Relaxed structures: MgZnSiO4

Shear strain was applied to MgZnSiO4 between [010] and [100]. The strain is the decrease of the right angle between them, in hundredths of a radian. Indices refer to the conventional cell of the ordered crystal (I212121). On the tetragonal axes of the simpler crystal in which Mg and Zn aren't told apart, [010] is of the type <100> and [100] is of the type <001>. Only the atoms relaxed in the strained cells.

MgZnSiO4 (I212121), +1.5% shear strain between [010] and [100], relaxed in PBEsol (VASP):
{"group": "C2", "cell": {"a": 9.368, "b": 7.132, "c": 6.514, "beta": 133.19}, "sites": [["Mg", "4c", 0.0879, 0.2496, 0.3394], ["O", "4c", 0.0479, 0.492, 0.8174], ["O", "4c", 0.0514, 0.0077, 0.7827], ["O", "4c", 0.2468, 0.6934, 0.737], ["O", "4c", 0.2473, 0.8067, 0.2573], ["Si", "4c", 0.2497, 0.5001, 0.8792], ["Zn", "2a", 0, 0.6634, 0], ["Zn", "2b", 0, 0.8374, 0.5]]}

MgZnSiO4 (I212121), +3% shear strain between [010] and [100], relaxed in PBEsol (VASP):
{"group": "C2", "cell": {"a": 9.297, "b": 7.132, "c": 6.515, "beta": 132.74}, "sites": [["Mg", "4c", 0.0876, 0.2493, 0.3406], ["O", "4c", 0.0461, 0.4921, 0.8159], ["O", "4c", 0.0531, 0.0074, 0.7848], ["O", "4c", 0.2467, 0.6935, 0.7371], ["O", "4c", 0.2477, 0.8067, 0.2578], ["Si", "4c", 0.2495, 0.5003, 0.8789], ["Zn", "2a", 0, 0.6639, 0], ["Zn", "2b", 0, 0.8376, 0.5]]}

MgZnSiO4 (I212121), +4.5% shear strain between [010] and [100], relaxed in PBEsol (VASP):
{"group": "C2", "cell": {"a": 9.227, "b": 7.132, "c": 6.516, "beta": 132.29}, "sites": [["Mg", "4c", 0.0871, 0.249, 0.3416], ["O", "4c", 0.0443, 0.4922, 0.8145], ["O", "4c", 0.0547, 0.0071, 0.7869], ["O", "4c", 0.2467, 0.6935, 0.7372], ["O", "4c", 0.2483, 0.8066, 0.2584], ["Si", "4c", 0.2492, 0.5004, 0.8786], ["Zn", "2a", 0, 0.6646, 0], ["Zn", "2b", 0, 0.8377, 0.5]]}
